Relaxed structures: Ba2TiSnO6

Biaxial strain was applied to Ba2TiSnO6 in the (001) plane. Positive strain is tensile. The atoms and the rest of the lattice relaxed, so that the only stress is the imposed one.

Ba2TiSnO6 (P4/mmm), -0.75% biaxial strain in the (001) plane, relaxed in PBEsol (VASP):
{"group": "P4/mmm", "cell": {"a": 5.673, "c": 4.083}, "sites": [["Ba", "2e", 0, 0.5, 0.5], ["O", "1b", 0, 0, 0.5], ["O", "1d", 0.5, 0.5, 0.5], ["O", "4j", 0.2431, 0.2431, 0], ["Sn", "1c", 0.5, 0.5, 0], ["Ti", "1a", 0, 0, 0]]}

Ba2TiSnO6 (P4/mmm), -0.75% biaxial strain in the (001) plane, relaxed in LDA (SIESTA):
{"group": "P4/mmm", "cell": {"a": 5.644, "c": 4.062}, "sites": [["Ba", "2e", 0, 0.5, 0.5], ["O", "1b", 0, 0, 0.5], ["O", "1d", 0.5, 0.5, 0.5], ["O", "4j", 0.2422, 0.2422, 0], ["Sn", "1c", 0.5, 0.5, 0], ["Ti", "1a", 0, 0, 0]]}

Ba2TiSnO6 (P4/mmm), -1.5% biaxial strain in the (001) plane, relaxed in PBEsol (VASP):
{"group": "P4/mmm", "cell": {"a": 5.63, "c": 4.104}, "sites": [["Ba", "2e", 0, 0.5, 0.5], ["O", "1b", 0, 0, 0.5], ["O", "1d", 0.5, 0.5, 0.5], ["O", "4j", 0.2431, 0.2431, 0], ["Sn", "1c", 0.5, 0.5, 0], ["Ti", "1a", 0, 0, 0]]}

Ba2TiSnO6 (P4/mmm), -1.5% biaxial strain in the (001) plane, relaxed in LDA (SIESTA):
{"group": "P4/mmm", "cell": {"a": 5.601, "c": 4.082}, "sites": [["Ba", "2e", 0, 0.5, 0.5], ["O", "1b", 0, 0, 0.5], ["O", "1d", 0.5, 0.5, 0.5], ["O", "4j", 0.2422, 0.2422, 0], ["Sn", "1c", 0.5, 0.5, 0], ["Ti", "1a", 0, 0, 0]]}

Ba2TiSnO6 (P4/mmm), -2.25% biaxial strain in the (001) plane, relaxed in PBEsol (VASP):
{"group": "P4/mmm", "cell": {"a": 5.588, "c": 4.127}, "sites": [["Ba", "2e", 0, 0.5, 0.5], ["O", "1b", 0, 0, 0.5], ["O", "1d", 0.5, 0.5, 0.5], ["O", "4j", 0.2431, 0.2431, 0], ["Sn", "1c", 0.5, 0.5, 0], ["Ti", "1a", 0, 0, 0]]}

Ba2TiSnO6 (P4/mmm), -2.25% biaxial strain in the (001) plane, relaxed in LDA (SIESTA):
{"group": "P4/mmm", "cell": {"a": 5.559, "c": 4.104}, "sites": [["Ba", "2e", 0, 0.5, 0.5], ["O", "1b", 0, 0, 0.5], ["O", "1d", 0.5, 0.5, 0.5], ["O", "4j", 0.2423, 0.2423, 0], ["Sn", "1c", 0.5, 0.5, 0], ["Ti", "1a", 0, 0, 0]]}

Ba2TiSnO6 (P4/mmm), -2.25% biaxial strain in the (001) plane, other dimensions held, relaxed in PBEsol (VASP):
{"group": "P4/mmm", "cell": {"a": 5.588, "c": 4.062}, "sites": [["Ba", "2e", 0, 0.5, 0.5], ["O", "1b", 0, 0, 0.5], ["O", "1d", 0.5, 0.5, 0.5], ["O", "4j", 0.2432, 0.2432, 0], ["Sn", "1c", 0.5, 0.5, 0], ["Ti", "1a", 0, 0, 0]]}

Ba2TiSnO6 (P4/mmm), -2.25% biaxial strain in the (001) plane, other dimensions held, relaxed in LDA (SIESTA):
{"group": "P4/mmm", "cell": {"a": 5.559, "c": 4.042}, "sites": [["Ba", "2e", 0, 0.5, 0.5], ["O", "1b", 0, 0, 0.5], ["O", "1d", 0.5, 0.5, 0.5], ["O", "4j", 0.2423, 0.2423, 0], ["Sn", "1c", 0.5, 0.5, 0], ["Ti", "1a", 0, 0, 0]]}
